Relaxed structures: GaAl3BP5

Biaxial strain was applied to GaAl3BP5 in the (0001) plane. Positive strain is tensile. Indices refer to the conventional cell of the ordered crystal (R3m). The atoms and the rest of the lattice relaxed, so that the only stress is the imposed one.

GaAl3BP5 (R3m), relaxed in r2SCAN+rVV10:
{"group": "R3m", "cell": {"a": 3.742, "c": 46.166}, "sites": [["Al", "3a", 0, 0, 0.0013], ["Al", "3a", 0, 0, 0.4042], ["Al", "3a", 0, 0, 0.5983], ["B", "3a", 0, 0, 0.802], ["Ga", "3a", 0, 0, 0.1959], ["P", "3a", 0, 0, 0.0524], ["P", "3a", 0, 0, 0.2466], ["P", "3a", 0, 0, 0.4555], ["P", "3a", 0, 0, 0.6494], ["P", "3a", 0, 0, 0.8444]]}

GaAl3BP5 (R3m), -2% biaxial strain in the (0001) plane, relaxed in r2SCAN:
{"group": "R3m", "cell": {"a": 3.675, "c": 46.663}, "sites": [["Al", "3a", 0, 0, 0.4014], ["Al", "3a", 0, 0, 0.5953], ["Al", "3a", 0, 0, 0.9984], ["B", "3a", 0, 0, 0.198], ["Ga", "3a", 0, 0, 0.8039], ["P", "3a", 0, 0, 0.1559], ["P", "3a", 0, 0, 0.3509], ["P", "3a", 0, 0, 0.5445], ["P", "3a", 0, 0, 0.7538], ["P", "3a", 0, 0, 0.9479]]}

GaAl3BP5 (R3m), -2% biaxial strain in the (0001) plane, relaxed in PBEsol:
{"group": "R3m", "cell": {"a": 3.66, "c": 46.68}, "sites": [["Al", "3a", 0, 0, 0.4014], ["Al", "3a", 0, 0, 0.595], ["Al", "3a", 0, 0, 0.9982], ["B", "3a", 0, 0, 0.1981], ["Ga", "3a", 0, 0, 0.804], ["P", "3a", 0, 0, 0.1562], ["P", "3a", 0, 0, 0.351], ["P", "3a", 0, 0, 0.5442], ["P", "3a", 0, 0, 0.7541], ["P", "3a", 0, 0, 0.9478]]}

GaAl3BP5 (R3m), -2% biaxial strain in the (0001) plane, relaxed in r2SCAN+rVV10:
{"group": "R3m", "cell": {"a": 3.667, "c": 46.605}, "sites": [["Al", "3a", 0, 0, 0.4014], ["Al", "3a", 0, 0, 0.5953], ["Al", "3a", 0, 0, 0.9983], ["B", "3a", 0, 0, 0.198], ["Ga", "3a", 0, 0, 0.8039], ["P", "3a", 0, 0, 0.1559], ["P", "3a", 0, 0, 0.351], ["P", "3a", 0, 0, 0.5444], ["P", "3a", 0, 0, 0.7539], ["P", "3a", 0, 0, 0.9479]]}

GaAl3BP5 (R3m), -1% biaxial strain in the (0001) plane, relaxed in r2SCAN:
{"group": "R3m", "cell": {"a": 3.712, "c": 46.445}, "sites": [["Al", "3a", 0, 0, 0.0015], ["Al", "3a", 0, 0, 0.4044], ["Al", "3a", 0, 0, 0.5985], ["B", "3a", 0, 0, 0.8021], ["Ga", "3a", 0, 0, 0.196], ["P", "3a", 0, 0, 0.0523], ["P", "3a", 0, 0, 0.2464], ["P", "3a", 0, 0, 0.4555], ["P", "3a", 0, 0, 0.6493], ["P", "3a", 0, 0, 0.8442]]}

GaAl3BP5 (R3m), -1% biaxial strain in the (0001) plane, relaxed in PBEsol:
{"group": "R3m", "cell": {"a": 3.698, "c": 46.443}, "sites": [["Al", "3a", 0, 0, 0.0016], ["Al", "3a", 0, 0, 0.4047], ["Al", "3a", 0, 0, 0.5984], ["B", "3a", 0, 0, 0.8019], ["Ga", "3a", 0, 0, 0.1959], ["P", "3a", 0, 0, 0.0523], ["P", "3a", 0, 0, 0.2462], ["P", "3a", 0, 0, 0.4558], ["P", "3a", 0, 0, 0.6492], ["P", "3a", 0, 0, 0.844]]}

GaAl3BP5 (R3m), -1% biaxial strain in the (0001) plane, relaxed in r2SCAN+rVV10:
{"group": "R3m", "cell": {"a": 3.704, "c": 46.383}, "sites": [["Al", "3a", 0, 0, 0.4016], ["Al", "3a", 0, 0, 0.5955], ["Al", "3a", 0, 0, 0.9985], ["B", "3a", 0, 0, 0.198], ["Ga", "3a", 0, 0, 0.804], ["P", "3a", 0, 0, 0.1558], ["P", "3a", 0, 0, 0.3508], ["P", "3a", 0, 0, 0.5445], ["P", "3a", 0, 0, 0.7536], ["P", "3a", 0, 0, 0.9478]]}

GaAl3BP5 (R3m), +1% biaxial strain in the (0001) plane, relaxed in r2SCAN:
{"group": "R3m", "cell": {"a": 3.787, "c": 46.026}, "sites": [["Al", "3a", 0, 0, 0.0011], ["Al", "3a", 0, 0, 0.4039], ["Al", "3a", 0, 0, 0.5982], ["B", "3a", 0, 0, 0.8021], ["Ga", "3a", 0, 0, 0.1958], ["P", "3a", 0, 0, 0.0525], ["P", "3a", 0, 0, 0.2469], ["P", "3a", 0, 0, 0.4554], ["P", "3a", 0, 0, 0.6496], ["P", "3a", 0, 0, 0.8446]]}

GaAl3BP5 (R3m), +1% biaxial strain in the (0001) plane, relaxed in PBEsol:
{"group": "R3m", "cell": {"a": 3.772, "c": 45.983}, "sites": [["Al", "3a", 0, 0, 0.0012], ["Al", "3a", 0, 0, 0.4042], ["Al", "3a", 0, 0, 0.5982], ["B", "3a", 0, 0, 0.8019], ["Ga", "3a", 0, 0, 0.1957], ["P", "3a", 0, 0, 0.0526], ["P", "3a", 0, 0, 0.2466], ["P", "3a", 0, 0, 0.4557], ["P", "3a", 0, 0, 0.6495], ["P", "3a", 0, 0, 0.8444]]}

GaAl3BP5 (R3m), +1% biaxial strain in the (0001) plane, relaxed in r2SCAN+rVV10:
{"group": "R3m", "cell": {"a": 3.779, "c": 45.954}, "sites": [["Al", "3a", 0, 0, 0.0011], ["Al", "3a", 0, 0, 0.4039], ["Al", "3a", 0, 0, 0.5982], ["B", "3a", 0, 0, 0.802], ["Ga", "3a", 0, 0, 0.1958], ["P", "3a", 0, 0, 0.0525], ["P", "3a", 0, 0, 0.2468], ["P", "3a", 0, 0, 0.4555], ["P", "3a", 0, 0, 0.6496], ["P", "3a", 0, 0, 0.8446]]}

GaAl3BP5 (R3m), +2% biaxial strain in the (0001) plane, relaxed in r2SCAN:
{"group": "R3m", "cell": {"a": 3.825, "c": 45.827}, "sites": [["Al", "3a", 0, 0, 0.4019], ["Al", "3a", 0, 0, 0.5964], ["Al", "3a", 0, 0, 0.999], ["B", "3a", 0, 0, 0.1979], ["Ga", "3a", 0, 0, 0.8043], ["P", "3a", 0, 0, 0.1553], ["P", "3a", 0, 0, 0.3502], ["P", "3a", 0, 0, 0.5446], ["P", "3a", 0, 0, 0.7529], ["P", "3a", 0, 0, 0.9474]]}

GaAl3BP5 (R3m), +2% biaxial strain in the (0001) plane, relaxed in PBEsol:
{"group": "R3m", "cell": {"a": 3.81, "c": 45.762}, "sites": [["Al", "3a", 0, 0, 0.4019], ["Al", "3a", 0, 0, 0.5961], ["Al", "3a", 0, 0, 0.9989], ["B", "3a", 0, 0, 0.1981], ["Ga", "3a", 0, 0, 0.8044], ["P", "3a", 0, 0, 0.1555], ["P", "3a", 0, 0, 0.3503], ["P", "3a", 0, 0, 0.5443], ["P", "3a", 0, 0, 0.7531], ["P", "3a", 0, 0, 0.9473]]}

GaAl3BP5 (R3m), +2% biaxial strain in the (0001) plane, relaxed in r2SCAN+rVV10:
{"group": "R3m", "cell": {"a": 3.817, "c": 45.748}, "sites": [["Al", "3a", 0, 0, 0.001], ["Al", "3a", 0, 0, 0.4037], ["Al", "3a", 0, 0, 0.5981], ["B", "3a", 0, 0, 0.802], ["Ga", "3a", 0, 0, 0.1957], ["P", "3a", 0, 0, 0.0526], ["P", "3a", 0, 0, 0.247], ["P", "3a", 0, 0, 0.4554], ["P", "3a", 0, 0, 0.6497], ["P", "3a", 0, 0, 0.8447]]}

GaAl3BP5 (R3m), +2% biaxial strain in the (0001) plane, other dimensions held, relaxed in r2SCAN:
{"group": "R3m", "cell": {"a": 3.825, "c": 46.234}, "sites": [["Al", "3a", 0, 0, 0.4018], ["Al", "3a", 0, 0, 0.5962], ["Al", "3a", 0, 0, 0.999], ["B", "3a", 0, 0, 0.1978], ["Ga", "3a", 0, 0, 0.8043], ["P", "3a", 0, 0, 0.1554], ["P", "3a", 0, 0, 0.3503], ["P", "3a", 0, 0, 0.5446], ["P", "3a", 0, 0, 0.753], ["P", "3a", 0, 0, 0.9475]]}

GaAl3BP5 (R3m), +2% biaxial strain in the (0001) plane, other dimensions held, relaxed in PBEsol:
{"group": "R3m", "cell": {"a": 3.81, "c": 46.21}, "sites": [["Al", "3a", 0, 0, 0.4019], ["Al", "3a", 0, 0, 0.596], ["Al", "3a", 0, 0, 0.9989], ["B", "3a", 0, 0, 0.1979], ["Ga", "3a", 0, 0, 0.8044], ["P", "3a", 0, 0, 0.1556], ["P", "3a", 0, 0, 0.3504], ["P", "3a", 0, 0, 0.5443], ["P", "3a", 0, 0, 0.7533], ["P", "3a", 0, 0, 0.9474]]}

GaAl3BP5 (R3m), +2% biaxial strain in the (0001) plane, other dimensions held, relaxed in r2SCAN+rVV10:
{"group": "R3m", "cell": {"a": 3.817, "c": 46.166}, "sites": [["Al", "3a", 0, 0, 0.001], ["Al", "3a", 0, 0, 0.4038], ["Al", "3a", 0, 0, 0.5981], ["B", "3a", 0, 0, 0.8022], ["Ga", "3a", 0, 0, 0.1957], ["P", "3a", 0, 0, 0.0525], ["P", "3a", 0, 0, 0.2469], ["P", "3a", 0, 0, 0.4554], ["P", "3a", 0, 0, 0.6496], ["P", "3a", 0, 0, 0.8446]]}
